Relaxed structures: RuCo2CuAl4

Films of RuCo2CuAl4 with (100) faces were cut to different thicknesses. Each has the bulk's composition, and bare surfaces. Indices refer to the conventional cell of the ordered crystal (I4/mmm). On the tetragonal axes of the simpler crystal in which Cu and Ru aren't told apart, (100) is of the type {110}. The in-plane lattice was held at the bulk's, and all atoms relaxed.

RuCo2CuAl4 (I4/mmm), relaxed in r2SCAN+rVV10:
{"group": "I4/mmm", "cell": {"a": 3.938, "c": 12.491}, "sites": [["Al", "8g", 0, 0.5, 0.1336], ["Co", "4e", 0, 0, 0.2447], ["Cu", "2b", 0, 0, 0.5], ["Ru", "2a", 0, 0, 0]]}

The (100) surface of RuCo2CuAl4 (I4/mmm), 3.9 Å film, spin-polarized, relaxed in r2SCAN:
16
Lattice="12.5221 0 0 0 3.9455 0 0 0 14.9687" pbc="T T F"
Al 4.707 0 6.314
Al 7.815 0 6.314
Ru 6.261 1.973 6.337
Al 1.475 0 6.569
Al 11.047 0 6.569
Cu 0 1.973 6.63
Co 3.09 1.973 6.587
Co 9.433 1.973 6.587
Cu 6.261 0 8.338
Co 3.172 0 8.381
Co 9.351 0 8.381
Al 4.786 1.973 8.4
Al 7.736 1.973 8.4
Ru 0 0 8.632
Al 1.554 1.973 8.655
Al 10.968 1.973 8.655

The (100) surface of RuCo2CuAl4 (I4/mmm), 3.9 Å film, spin-polarized, relaxed in PBEsol:
16
Lattice="12.539 0 0 0 3.9369 0 0 0 14.9687" pbc="T T F"
Al 4.615 0 6.427
Al 7.924 0 6.427
Al 1.64 0 6.518
Al 10.899 0 6.518
Co 3.144 1.968 6.531
Ru 6.27 1.968 6.503
Co 9.395 1.968 6.531
Cu 0 1.968 6.569
Co 3.125 0 8.438
Cu 6.27 0 8.399
Co 9.414 0 8.438
Ru 0 0 8.465
Al 1.654 1.968 8.541
Al 4.629 1.968 8.45
Al 7.91 1.968 8.45
Al 10.885 1.968 8.541

The (100) surface of RuCo2CuAl4 (I4/mmm), 5.9 Å film, spin-polarized, relaxed in r2SCAN:
24
Lattice="12.5221 0 0 0 3.9455 0 0 0 16.9373" pbc="T T F"
Al 1.652 0 6.441
Al 4.616 0 6.413
Al 7.906 0 6.413
Al 10.87 0 6.441
Cu 0 1.973 6.523
Co 3.137 1.973 6.497
Co 9.385 1.973 6.497
Ru 6.261 1.973 6.554
Ru 0 0 8.469
Co 3.051 0 8.469
Cu 6.261 0 8.469
Co 9.471 0 8.469
Al 1.664 1.973 8.469
Al 4.581 1.973 8.469
Al 7.941 1.973 8.469
Al 10.858 1.973 8.469
Cu 0 1.973 10.414
Co 3.137 1.973 10.441
Ru 6.261 1.973 10.383
Co 9.385 1.973 10.441
Al 1.652 0 10.497
Al 4.616 0 10.525
Al 7.906 0 10.525
Al 10.87 0 10.497

The (100) surface of RuCo2CuAl4 (I4/mmm), 5.9 Å film, spin-polarized, relaxed in PBEsol:
24
Lattice="12.539 0 0 0 3.9369 0 0 0 16.9373" pbc="T T F"
Al 1.687 0 6.447
Al 4.613 0 6.395
Al 7.926 0 6.395
Al 10.852 0 6.447
Cu 0 1.968 6.555
Co 3.159 1.968 6.561
Ru 6.27 1.968 6.558
Co 9.38 1.968 6.561
Ru 0 0 8.469
Co 3.093 0 8.469
Cu 6.27 0 8.469
Co 9.446 0 8.469
Al 1.672 1.968 8.469
Al 4.618 1.968 8.469
Al 7.921 1.968 8.469
Al 10.867 1.968 8.469
Cu 0 1.968 10.382
Co 3.159 1.968 10.376
Ru 6.27 1.968 10.38
Co 9.38 1.968 10.376
Al 1.687 0 10.49
Al 4.613 0 10.542
Al 7.926 0 10.542
Al 10.852 0 10.49

The (100) surface of RuCo2CuAl4 (I4/mmm), 7.9 Å film, spin-polarized, relaxed in r2SCAN:
32
Lattice="12.5221 0 0 0 3.9455 0 0 0 18.906" pbc="T T F"
Al 4.571 0 6.402
Al 7.951 0 6.402
Al 1.592 0 6.475
Al 10.93 0 6.475
Co 3.064 1.973 6.473
Ru 6.261 1.973 6.527
Co 9.458 1.973 6.473
Cu 0 1.973 6.564
Cu 6.261 0 8.4
Al 4.535 1.973 8.382
Al 7.987 1.973 8.382
Co 3.031 0 8.488
Co 9.491 0 8.488
Al 1.656 1.973 8.485
Al 10.866 1.973 8.485
Ru 0 0 8.591
Ru 6.261 1.973 10.315
Al 4.605 0 10.421
Al 7.917 0 10.421
Co 3.23 1.973 10.418
Co 9.292 1.973 10.418
Al 1.726 0 10.524
Al 10.796 0 10.524
Cu 0 1.973 10.506
Cu 6.261 0 12.342
Ru 0 0 12.379
Co 3.197 0 12.433
Co 9.325 0 12.433
Al 4.669 1.973 12.431
Al 7.853 1.973 12.431
Al 1.69 1.973 12.504
Al 10.832 1.973 12.504

The (100) surface of RuCo2CuAl4 (I4/mmm), 7.9 Å film, spin-polarized, relaxed in PBEsol:
32
Lattice="12.539 0 0 0 3.9369 0 0 0 18.906" pbc="T T F"
Al 4.575 0 6.384
Al 7.964 0 6.384
Al 1.63 0 6.461
Al 10.909 0 6.461
Co 3.096 1.968 6.535
Ru 6.27 1.968 6.549
Co 9.443 1.968 6.535
Cu 0 1.968 6.579
Cu 6.27 0 8.411
Al 4.567 1.968 8.407
Al 7.972 1.968 8.407
Co 3.049 0 8.494
Co 9.49 0 8.494
Al 1.656 1.968 8.484
Al 10.883 1.968 8.484
Ru 0 0 8.561
Ru 6.27 1.968 10.345
Al 4.613 0 10.422
Al 7.926 0 10.422
Co 3.221 1.968 10.412
Co 9.318 1.968 10.412
Al 1.703 0 10.499
Al 10.836 0 10.499
Cu 0 1.968 10.495
Cu 6.27 0 12.327
Ru 0 0 12.357
Co 3.174 0 12.371
Co 9.365 0 12.371
Al 4.64 1.968 12.445
Al 7.899 1.968 12.445
Al 1.694 1.968 12.522
Al 10.845 1.968 12.522

The (100) surface of RuCo2CuAl4 (I4/mmm), 9.8 Å film, spin-polarized, relaxed in r2SCAN:
40
Lattice="12.5221 0 0 0 3.9455 0 0 0 20.8747" pbc="T T F"
Al 1.626 0 6.445
Al 4.6 0 6.421
Al 7.922 0 6.421
Al 10.896 0 6.445
Cu 0 1.973 6.528
Co 3.114 1.973 6.467
Ru 6.261 1.973 6.522
Co 9.408 1.973 6.467
Al 1.675 1.973 8.436
Al 4.577 1.973 8.41
Al 7.945 1.973 8.41
Al 10.847 1.973 8.436
Ru 0 0 8.534
Co 3.055 0 8.478
Cu 6.261 0 8.454
Co 9.467 0 8.478
Al 1.712 0 10.437
Al 4.587 0 10.437
Al 7.935 0 10.437
Al 10.81 0 10.437
Cu 0 1.973 10.437
Co 3.216 1.973 10.437
Ru 6.261 1.973 10.437
Co 9.306 1.973 10.437
Ru 0 0 12.341
Co 3.055 0 12.396
Cu 6.261 0 12.421
Co 9.467 0 12.396
Al 1.675 1.973 12.438
Al 10.847 1.973 12.438
Al 4.577 1.973 12.465
Al 7.945 1.973 12.465
Cu 0 1.973 14.346
Al 1.626 0 14.43
Al 10.896 0 14.43
Co 3.114 1.973 14.408
Ru 6.261 1.973 14.353
Co 9.408 1.973 14.408
Al 4.6 0 14.454
Al 7.922 0 14.454

The (100) surface of RuCo2CuAl4 (I4/mmm), 9.8 Å film, spin-polarized, relaxed in PBEsol:
40
Lattice="12.539 0 0 0 3.9369 0 0 0 20.8747" pbc="T T F"
Al 1.651 0 6.445
Al 4.595 0 6.387
Al 7.944 0 6.387
Al 10.888 0 6.445
Co 3.133 1.968 6.54
Co 9.406 1.968 6.54
Cu 0 1.968 6.569
Ru 6.27 1.968 6.557
Al 4.595 1.968 8.43
Al 7.944 1.968 8.43
Ru 0 0 8.534
Co 3.075 0 8.482
Cu 6.27 0 8.453
Co 9.464 0 8.482
Al 1.676 1.968 8.461
Al 10.864 1.968 8.461
Al 1.71 0 10.437
Al 4.604 0 10.437
Al 7.935 0 10.437
Al 10.829 0 10.437
Cu 0 1.968 10.437
Co 3.228 1.968 10.437
Ru 6.27 1.968 10.437
Co 9.311 1.968 10.437
Ru 0 0 12.341
Co 3.075 0 12.393
Cu 6.27 0 12.421
Co 9.464 0 12.393
Al 1.676 1.968 12.414
Al 4.595 1.968 12.444
Al 7.944 1.968 12.444
Al 10.864 1.968 12.414
Cu 0 1.968 14.306
Co 3.133 1.968 14.335
Ru 6.27 1.968 14.317
Co 9.406 1.968 14.335
Al 1.651 0 14.43
Al 10.888 0 14.43
Al 4.595 0 14.488
Al 7.944 0 14.488

The (100) surface of RuCo2CuAl4 (I4/mmm), 9.8 Å film, spin-polarized, relaxed in r2SCAN+rVV10:
40
Lattice="12.4909 0 0 0 3.9378 0 0 0 20.8747" pbc="T T F"
Al 1.619 0 6.446
Al 4.588 0 6.419
Al 7.903 0 6.419
Al 10.871 0 6.446
Cu 0 1.969 6.54
Co 3.105 1.969 6.476
Ru 6.245 1.969 6.526
Co 9.386 1.969 6.476
Al 1.671 1.969 8.444
Al 4.567 1.969 8.413
Al 7.923 1.969 8.413
Al 10.82 1.969 8.444
Ru 0 0 8.537
Co 3.049 0 8.48
Cu 6.245 0 8.456
Co 9.442 0 8.48
Al 1.708 0 10.437
Al 4.578 0 10.437
Al 7.913 0 10.437
Al 10.783 0 10.437
Cu 0 1.969 10.437
Co 3.21 1.969 10.437
Ru 6.245 1.969 10.437
Co 9.28 1.969 10.437
Ru 0 0 12.338
Co 3.049 0 12.395
Cu 6.245 0 12.419
Co 9.442 0 12.395
Al 1.671 1.969 12.431
Al 10.82 1.969 12.431
Al 4.567 1.969 12.462
Al 7.923 1.969 12.462
Cu 0 1.969 14.335
Ru 6.245 1.969 14.348
Al 1.619 0 14.429
Al 10.871 0 14.429
Co 3.105 1.969 14.399
Co 9.386 1.969 14.399
Al 4.588 0 14.455
Al 7.903 0 14.455
